Monoclinic ZrTiTeSe2S from first principles

This crystal was modelled from ZrTiSe4 (P2/m) by making a 2 + 2 superlattice of Se and S (100) planes, then replacing 50% of the S by Te in an ordered pattern.

How was it computed?
The geometry is from r2SCAN+D3(BJ) (VASP, 450 eV cutoff) under symmetry constraints. Single-point runs followed with LDA (Quantum ESPRESSO). Values from rev-vdW-DF2 (VASP) follow a separate relaxation.

Computing times, on virtual CPUs of a shared Intel Xeon server
Method | k-points | One run
r2SCAN+D3(BJ) (VASP) | 8×5×3 | not given
r2SCAN+D3(BJ) (GPAW) | 8×5×3 | 5.4 min on 8 CPUs
rev-vdW-DF2 (VASP) | 8×5×3 | not given
LDA (Quantum ESPRESSO) | 8×5×3 | not given
r2SCAN+rVV10 (VASP) | 8×5×3 | not given
OFR2 (VASP) | 8×5×3 | not given
HSE06+D3(BJ) (VASP) | 5×3×2 | not given
One run is the wall time to compute the 12-atom cell from scratch, at fixed geometry with those k-points, plus any analysis of its bands, orbitals and charges, which differs between methods.

The formation energy's elemental references include the S8 molecule. The density of states is a broadened average over interpolated bands, and can be 20% or more from the value at the Fermi level itself.

What does the calculation predict?
Method | Formation energy (eV/atom) | Volume per atom (Å³) | Density of states within 0.4 eV of E_F (states/eV per atom)
r2SCAN+D3(BJ) | −1.360 | 24.32 | 0.26
rev-vdW-DF2 | −1.208 | 23.84 | 0.34
LDA | n/a | n/a | 0.34

It has no band gap in r2SCAN+D3(BJ).

What is known of its stability?
Its r2SCAN+D3(BJ) energy of mixing from ZrTiSe2S2 and ZrTiTe2Se2 in the P2/m structure is +11 meV/atom.

Where are the atoms?
The crystal is monoclinic (P2/m). Its primitive cell in POSCAR format:
ZrTiTeSe2S
1.0
0 -3.6546 0
-6.3818 0 0.1252
0.2191 0 -12.5169
Ti S Se Te Zr
2 2 4 2 2
Direct
0.5 0.4725 0.0074
0.5 0.5275 0.4926
0 0.3211 0.902
0 0.6789 0.598
0 0.3505 0.3731
0 0.6495 0.1269
0.5 0.1664 0.1345
0.5 0.8336 0.3655
0.5 0.211 0.6432
0.5 0.789 0.8568
0 0.9891 0.0092
0 0.0109 0.4908